Relaxed structures: Sn4Si3Ge5

The amount of Ga in Sn4Si3Ge5 was varied, by putting it in place of one Sn atom (site 2 of 4) in cells of 48, 24 and 12 atoms. In each cell the atoms and the lattice relaxed.

Sn4Si3Ge5 (Cm), relaxed in r2SCAN (our DFT code):
{"group": "Cm", "cell": {"a": 21.707, "b": 4.161, "c": 6.872, "beta": 90.09}, "sites": [["Ge", "2a", 0.0492, 0.5, 0.9362], ["Ge", "2a", 0.0513, 0.5, 0.5772], ["Ge", "2a", 0.103, 0, 0.0513], ["Ge", "2a", 0.2885, 0.5, 0.4335], ["Ge", "2a", 0.2886, 0.5, 0.0747], ["Si", "2a", 0.3876, 0.5, 0.5792], ["Si", "2a", 0.3917, 0.5, 0.9304], ["Si", "2a", 0.4414, 0, 0.043], ["Sn", "2a", 0.1063, 0, 0.4345], ["Sn", "2a", 0.2238, 0, 0.9575], ["Sn", "2a", 0.2283, 0, 0.5522], ["Sn", "2a", 0.4403, 0, 0.4304]]}

Sn4Si3Ge5 (Cm), relaxed in PBEsol (our DFT code):
{"group": "Cm", "cell": {"a": 21.66, "b": 4.152, "c": 6.848, "beta": 90.08}, "sites": [["Ge", "2a", 0.0489, 0.5, 0.9371], ["Ge", "2a", 0.0511, 0.5, 0.5775], ["Ge", "2a", 0.1029, 0, 0.0506], ["Ge", "2a", 0.2888, 0.5, 0.4336], ["Ge", "2a", 0.2889, 0.5, 0.0742], ["Si", "2a", 0.388, 0.5, 0.58], ["Si", "2a", 0.3921, 0.5, 0.9305], ["Si", "2a", 0.4411, 0, 0.0425], ["Sn", "2a", 0.1062, 0, 0.4343], ["Sn", "2a", 0.2235, 0, 0.9584], ["Sn", "2a", 0.2282, 0, 0.5522], ["Sn", "2a", 0.4402, 0, 0.4292]]}

Sn4Si3Ge5 (Cm), relaxed in HSE06 (our DFT code):
{"group": "Cm", "cell": {"a": 21.698, "b": 4.162, "c": 6.866, "beta": 90.1}, "sites": [["Ge", "2a", 0.0492, 0.5, 0.9365], ["Ge", "2a", 0.0513, 0.5, 0.5766], ["Ge", "2a", 0.1033, 0, 0.0517], ["Ge", "2a", 0.2883, 0.5, 0.4338], ["Ge", "2a", 0.2884, 0.5, 0.0742], ["Si", "2a", 0.3877, 0.5, 0.5789], ["Si", "2a", 0.3917, 0.5, 0.9304], ["Si", "2a", 0.4414, 0, 0.0432], ["Sn", "2a", 0.1064, 0, 0.4349], ["Sn", "2a", 0.2238, 0, 0.9571], ["Sn", "2a", 0.2283, 0, 0.5522], ["Sn", "2a", 0.4402, 0, 0.4305]]}

Sn4Si3Ge5 (Cm), relaxed in LDA (CP2K):
{"group": "Cm", "cell": {"a": 21.33, "b": 4.097, "c": 6.759, "beta": 90.09}, "sites": [["Ge", "2a", 0.0496, 0.5, 0.9364], ["Ge", "2a", 0.0515, 0.5, 0.5766], ["Ge", "2a", 0.1034, 0, 0.0518], ["Ge", "2a", 0.2877, 0.5, 0.4336], ["Ge", "2a", 0.288, 0.5, 0.0741], ["Si", "2a", 0.3877, 0.5, 0.5783], ["Si", "2a", 0.3918, 0.5, 0.9308], ["Si", "2a", 0.4416, 0, 0.044], ["Sn", "2a", 0.1065, 0, 0.4347], ["Sn", "2a", 0.2237, 0, 0.9561], ["Sn", "2a", 0.2279, 0, 0.5528], ["Sn", "2a", 0.4405, 0, 0.4307]]}

Ga substituting for Sn (site 2 of 4) in Sn4Si3Ge5 (Cm), 6.25% Ga, relaxed in r2SCAN (our DFT code):
48
Lattice="0.0088 -8.2663 6.8673 -0.0004 -8.2677 -6.869 10.8091 2.0613 0.0075" pbc="T T T"
Si 8.459 -6.206 -6.381
Ge 1.136 -10.297 -3.961
Ge 1.121 -6.244 -3.96
Si 8.344 -6.213 -3.976
Ga 4.954 -8.27 -3.78
Sn 4.943 -4.17 -3.788
Sn 2.301 -12.396 -2.989
Ge 6.187 -10.211 -3.011
Sn 2.463 -8.266 -3.029
Sn 9.536 -8.263 -2.952
Ge 6.176 -6.322 -3.01
Sn 2.29 -4.144 -2.988
Sn 9.519 -4.155 -2.946
Ge 6.245 -10.328 -0.553
Ge 6.241 -6.211 -0.553
Ge 6.233 -14.499 -0.496
Ge 6.228 -2.041 -0.494
Ge 2.234 -12.405 -0.359
Ge 2.232 -8.267 -0.402
Ge 2.229 -4.13 -0.358
Si 9.55 -12.406 -0.291
Si 9.548 -8.271 -0.295
Si 9.543 -4.139 -0.291
Ge 2.262 0 -0.331
Si 9.545 -0.004 -0.287
Sn 4.846 -12.397 0.296
Sn 4.83 -8.271 0.297
Sn 4.841 -4.143 0.297
Ge 1.073 -14.475 0.447
Ge 1.074 -10.327 0.428
Ge 1.071 -6.208 0.43
Ge 1.069 -2.061 0.448
Si 8.463 -10.338 0.477
Si 8.458 -6.207 0.477
Si 8.463 -2.071 0.488
Sn 4.844 -0.003 0.472
Ge 1.119 -10.33 2.89
Si 8.384 -10.345 2.887
Ge 1.108 -6.203 2.892
Si 8.374 -6.206 2.887
Si 8.358 -2.06 2.894
Sn 4.936 -8.271 3.071
Sn 4.954 -4.099 3.08
Ge 6.246 -10.345 3.918
Sn 2.303 -8.265 3.911
Sn 9.528 -8.272 3.924
Ge 6.239 -6.194 3.918
Sn 9.513 -4.13 3.922

Ga substituting for Sn (site 2 of 4) in Sn4Si3Ge5 (Cm), 6.25% Ga, relaxed in PBEsol (our DFT code):
48
Lattice="0.0077 -8.2501 6.8454 -0.0021 -8.2512 -6.8468 10.7883 2.059 0.008" pbc="T T T"
Si 8.447 -6.191 -6.361
Si 8.332 -6.196 -3.966
Ge 1.129 -10.274 -3.947
Ge 1.113 -6.234 -3.946
Ga 4.94 -8.254 -3.766
Sn 4.932 -4.162 -3.774
Sn 2.293 -12.372 -2.98
Ge 6.177 -10.188 -3.005
Sn 2.458 -8.25 -3.019
Ge 6.166 -6.313 -3.004
Sn 2.283 -4.137 -2.979
Sn 9.511 -8.245 -2.936
Sn 9.495 -4.145 -2.929
Ge 6.222 -14.471 -0.489
Ge 6.237 -10.308 -0.55
Ge 6.233 -6.198 -0.549
Ge 6.219 -2.034 -0.488
Ge 2.227 -12.381 -0.354
Ge 2.223 -8.25 -0.399
Ge 2.223 -4.121 -0.354
Si 9.525 -12.38 -0.287
Si 9.523 -8.253 -0.292
Si 9.518 -4.128 -0.287
Ge 2.258 0.001 -0.325
Si 9.522 -0.002 -0.283
Sn 4.833 -12.371 0.292
Sn 4.816 -8.253 0.289
Sn 4.829 -4.134 0.293
Ge 1.065 -14.446 0.441
Ge 1.067 -10.307 0.422
Ge 1.064 -6.194 0.423
Ge 1.063 -2.055 0.443
Si 8.45 -10.316 0.475
Si 8.446 -6.193 0.476
Si 8.451 -2.065 0.486
Sn 4.831 -0.002 0.471
Ge 1.112 -10.309 2.88
Si 8.373 -10.322 2.875
Ge 1.101 -6.192 2.883
Si 8.362 -6.192 2.875
Si 8.349 -2.055 2.882
Sn 4.925 -8.255 3.059
Sn 4.944 -4.089 3.072
Ge 6.236 -10.325 3.904
Sn 9.504 -8.254 3.918
Sn 2.298 -8.249 3.9
Ge 6.228 -6.182 3.905
Sn 9.489 -4.121 3.916

Ga substituting for Sn (site 2 of 4) in Sn4Si3Ge5 (Cm), 6.25% Ga, relaxed in HSE06 (our DFT code):
48
Lattice="0.0112 -8.2661 6.8616 0.0003 -8.2678 -6.8637 10.8164 2.0592 0.0089" pbc="T T T"
Si 8.467 -6.208 -6.375
Ge 1.134 -10.299 -3.955
Ge 1.119 -6.242 -3.953
Si 8.355 -6.214 -3.97
Ga 4.95 -8.271 -3.779
Sn 4.944 -4.171 -3.785
Sn 2.308 -12.395 -2.987
Ge 6.195 -10.215 -3.007
Sn 2.457 -8.265 -3.025
Ge 6.184 -6.318 -3.006
Sn 2.295 -4.144 -2.986
Sn 9.54 -8.267 -2.949
Sn 9.524 -4.156 -2.942
Ge 6.241 -14.499 -0.494
Ge 6.252 -10.33 -0.547
Ge 6.247 -6.211 -0.546
Ge 6.233 -2.042 -0.492
Ge 2.242 -12.405 -0.359
Ge 2.238 -8.267 -0.4
Ge 2.236 -4.13 -0.358
Si 9.558 -12.408 -0.291
Si 9.555 -8.273 -0.296
Si 9.549 -4.14 -0.29
Ge 2.266 0 -0.334
Si 9.551 -0.006 -0.286
Sn 4.851 -12.4 0.298
Sn 4.834 -8.272 0.298
Sn 4.845 -4.143 0.299
Ge 1.076 -14.475 0.443
Ge 1.077 -10.328 0.426
Ge 1.073 -6.208 0.428
Ge 1.07 -2.061 0.445
Si 8.473 -10.34 0.478
Si 8.469 -6.209 0.478
Si 8.471 -2.074 0.489
Sn 4.845 -0.005 0.465
Ge 1.12 -10.331 2.891
Si 8.395 -10.346 2.887
Ge 1.11 -6.203 2.893
Si 8.386 -6.209 2.887
Si 8.368 -2.065 2.894
Sn 4.939 -8.271 3.068
Sn 4.956 -4.1 3.077
Ge 6.251 -10.344 3.912
Sn 2.308 -8.265 3.905
Sn 9.535 -8.274 3.922
Ge 6.245 -6.194 3.912
Sn 9.521 -4.132 3.921

Ga substituting for Sn (site 2 of 4) in Sn4Si3Ge5 (Cm), 6.25% Ga, relaxed in LDA (CP2K):
48
Lattice="0.0085 -8.1419 6.7541 -0.0012 -8.1432 -6.7556 10.6277 2.0309 0.0078" pbc="T T T"
Si 8.317 -6.112 -6.277
Ge 1.12 -10.144 -3.891
Ge 1.106 -6.148 -3.89
Si 8.205 -6.117 -3.901
Ga 4.856 -8.145 -3.723
Sn 4.852 -4.106 -3.729
Ge 6.067 -10.06 -2.96
Sn 2.413 -8.142 -2.977
Ge 6.057 -6.224 -2.959
Sn 2.267 -12.21 -2.941
Sn 9.377 -8.139 -2.907
Sn 2.258 -4.082 -2.941
Sn 9.361 -4.09 -2.899
Ge 6.115 -14.28 -0.486
Ge 6.128 -10.175 -0.538
Ge 6.124 -6.115 -0.538
Ge 6.109 -2.01 -0.485
Ge 2.204 -12.218 -0.357
Ge 2.202 -8.142 -0.396
Ge 2.201 -4.068 -0.356
Si 9.394 -12.219 -0.292
Si 9.392 -8.146 -0.297
Si 9.387 -4.075 -0.292
Ge 2.231 0 -0.332
Si 9.39 -0.004 -0.288
Sn 4.765 -12.212 0.301
Sn 4.751 -8.146 0.299
Sn 4.761 -4.079 0.304
Ge 1.065 -14.256 0.439
Ge 1.067 -10.172 0.422
Ge 1.063 -6.113 0.423
Ge 1.063 -2.03 0.44
Si 8.322 -10.182 0.468
Si 8.318 -6.113 0.468
Si 8.32 -2.039 0.478
Sn 4.762 -0.003 0.463
Ge 1.106 -10.176 2.848
Si 8.244 -10.187 2.848
Ge 1.096 -6.109 2.85
Si 8.236 -6.113 2.848
Si 8.218 -2.03 2.855
Sn 4.843 -8.145 3.014
Sn 4.863 -4.038 3.027
Ge 6.122 -10.187 3.85
Sn 2.269 -8.141 3.842
Sn 9.372 -8.147 3.857
Ge 6.117 -6.102 3.85
Sn 9.357 -4.068 3.855

Ga substituting for Sn (site 2 of 4) in Sn4Si3Ge5 (Cm), 12.5% Ga, relaxed in r2SCAN (our DFT code):
24
Lattice="0.0042 -4.1087 6.8577 -0.0037 -4.1088 -6.8578 10.7824 2.0537 0.0062" pbc="T T T"
Si 8.309 -2.059 -3.977
Ga 4.933 -4.109 -3.788
Sn 2.446 -4.106 -3.017
Ge 6.157 -2.161 -2.982
Sn 9.509 -4.101 -2.945
Sn 9.485 -0.008 -2.937
Ge 6.21 -6.183 -0.537
Ge 6.211 -2.036 -0.533
Ge 2.223 -4.11 -0.391
Si 9.521 -4.109 -0.293
Ge 2.254 0.001 -0.346
Si 9.517 -0.001 -0.288
Sn 4.813 -4.11 0.313
Ge 1.069 -6.163 0.437
Ge 1.069 -2.054 0.434
Si 8.427 -6.161 0.477
Si 8.43 -2.057 0.479
Sn 4.831 0 0.452
Ge 1.116 -6.197 2.896
Si 8.33 -2.051 2.883
Ge 1.134 -2.023 2.891
Sn 4.94 -4.108 3.086
Sn 2.29 -4.112 3.887
Ge 6.17 -1.946 3.872

Ga substituting for Sn (site 2 of 4) in Sn4Si3Ge5 (Cm), 12.5% Ga, relaxed in PBEsol (our DFT code):
24
Lattice="0.0044 -4.0984 6.838 -0.0037 -4.0981 -6.8378 10.7578 2.0482 0.0064" pbc="T T T"
Si 8.295 -2.053 -3.968
Ga 4.92 -4.1 -3.778
Sn 2.444 -4.095 -3.007
Ge 6.144 -2.161 -2.976
Sn 9.483 -4.091 -2.932
Sn 9.458 -0.008 -2.921
Ge 6.199 -6.17 -0.535
Ge 6.2 -2.028 -0.53
Ge 2.218 -4.099 -0.388
Si 9.495 -4.099 -0.292
Ge 2.25 0.001 -0.344
Si 9.491 -0.001 -0.284
Sn 4.802 -4.099 0.311
Ge 1.063 -6.148 0.433
Ge 1.064 -2.048 0.429
Sn 4.817 0 0.45
Si 8.412 -6.145 0.476
Si 8.415 -2.053 0.478
Ge 1.108 -6.184 2.889
Ge 1.129 -2.015 2.884
Si 8.317 -2.048 2.873
Sn 4.933 -4.098 3.08
Sn 2.288 -4.102 3.873
Ge 6.158 -1.937 3.857

Ga substituting for Sn (site 2 of 4) in Sn4Si3Ge5 (Cm), 12.5% Ga, relaxed in HSE06 (our DFT code):
24
Lattice="0.0057 -4.1068 6.855 -0.005 -4.1071 -6.8551 10.7984 2.0526 0.0085" pbc="T T T"
Si 8.328 -2.057 -3.973
Ga 4.927 -4.107 -3.79
Sn 2.438 -4.105 -3.012
Ge 6.173 -2.158 -2.978
Sn 9.52 -4.101 -2.941
Sn 9.497 -0.007 -2.932
Ge 6.224 -6.181 -0.533
Ge 6.224 -2.034 -0.529
Ge 2.229 -4.108 -0.388
Si 9.535 -4.108 -0.292
Ge 2.259 0.001 -0.349
Si 9.531 -0.001 -0.287
Sn 4.819 -4.108 0.314
Ge 1.07 -6.162 0.436
Ge 1.07 -2.053 0.432
Sn 4.834 0 0.445
Si 8.444 -6.159 0.479
Si 8.447 -2.056 0.481
Ge 1.114 -6.193 2.899
Si 8.347 -2.051 2.885
Ge 1.132 -2.024 2.894
Sn 4.943 -4.106 3.084
Sn 2.296 -4.11 3.883
Ge 6.186 -1.948 3.873

Ga substituting for Sn (site 2 of 4) in Sn4Si3Ge5 (Cm), 12.5% Ga, relaxed in LDA (CP2K):
24
Lattice="0.0044 -4.0479 6.7487 -0.0032 -4.0476 -6.7485 10.6039 2.0222 0.006" pbc="T T T"
Si 8.176 -2.028 -3.905
Ga 4.837 -4.051 -3.734
Sn 2.398 -4.043 -2.965
Sn 9.354 -4.042 -2.901
Ge 6.041 -2.131 -2.935
Sn 9.331 -0.007 -2.892
Ge 6.096 -6.094 -0.526
Ge 6.096 -2.005 -0.523
Ge 2.196 -4.048 -0.385
Si 9.369 -4.049 -0.295
Ge 2.225 0.001 -0.348
Si 9.365 -0.001 -0.289
Sn 4.738 -4.049 0.315
Ge 1.063 -6.072 0.431
Ge 1.063 -2.022 0.427
Sn 4.749 -0.001 0.445
Si 8.29 -6.071 0.469
Si 8.291 -2.027 0.471
Si 8.194 -2.023 2.847
Ge 1.102 -6.101 2.855
Ge 1.12 -1.993 2.851
Sn 4.853 -4.051 3.03
Sn 2.261 -4.049 3.82
Ge 6.052 -1.922 3.81

Ga substituting for Sn (site 2 of 4) in Sn4Si3Ge5 (Cm), 25% Ga, relaxed in r2SCAN (our DFT code):
12
Lattice="0 4.0731 0 -0.0004 0 6.8333 10.7163 -2.0366 -0.0006" pbc="T T T"
Ge 1.066 2.037 0.425
Sn 4.795 0 0.456
Si 8.359 2.037 0.461
Ge 1.131 2.037 2.881
Si 8.231 2.037 2.86
Ga 4.934 0 3.073
Sn 2.437 0 3.833
Ge 6.059 2.037 3.831
Sn 9.436 0 3.897
Ge 6.148 2.037 6.282
Ge 2.245 0 6.46
Si 9.456 0 6.537

Ga substituting for Sn (site 2 of 4) in Sn4Si3Ge5 (Cm), 25% Ga, relaxed in PBEsol (our DFT code):
12
Lattice="0 4.0588 0 -0.0001 0 6.8168 10.6986 -2.0294 -0.0003" pbc="T T T"
Ge 1.06 2.029 0.421
Sn 4.786 0 0.458
Si 8.347 2.029 0.461
Ge 1.122 2.029 2.875
Si 8.22 2.029 2.85
Ga 4.929 0 3.068
Sn 2.44 0 3.823
Ge 6.05 2.029 3.818
Sn 9.416 0 3.893
Ge 6.141 2.029 6.265
Ge 2.244 0 6.445
Si 9.436 0 6.523

Ga substituting for Sn (site 2 of 4) in Sn4Si3Ge5 (Cm), 25% Ga, relaxed in HSE06 (our DFT code):
12
Lattice="0 4.0766 0 0.0007 0 6.8337 10.7327 -2.0383 0.001" pbc="T T T"
Sn 4.801 0 0.447
Ge 1.067 2.038 0.423
Si 8.378 2.038 0.464
Ge 1.128 2.038 2.885
Si 8.253 2.038 2.862
Ga 4.932 0 3.069
Sn 2.43 0 3.834
Ge 6.08 2.038 3.835
Sn 9.447 0 3.901
Ge 6.164 2.038 6.288
Ge 2.25 0 6.461
Si 9.47 0 6.538

Ga substituting for Sn (site 2 of 4) in Sn4Si3Ge5 (Cm), 25% Ga, relaxed in LDA (CP2K):
12
Lattice="0 4.0162 0 0.0001 0 6.7312 10.538 -2.0081 0.0001" pbc="T T T"
Sn 4.718 0 0.447
Ge 1.061 2.008 0.42
Si 8.221 2.008 0.456
Ge 1.117 2.008 2.843
Si 8.098 2.008 2.828
Ga 4.841 0 3.017
Sn 2.39 0 3.776
Sn 9.281 0 3.839
Ge 5.945 2.008 3.777
Ge 6.036 2.008 6.192
Ge 2.216 0 6.359
Si 9.305 0 6.435
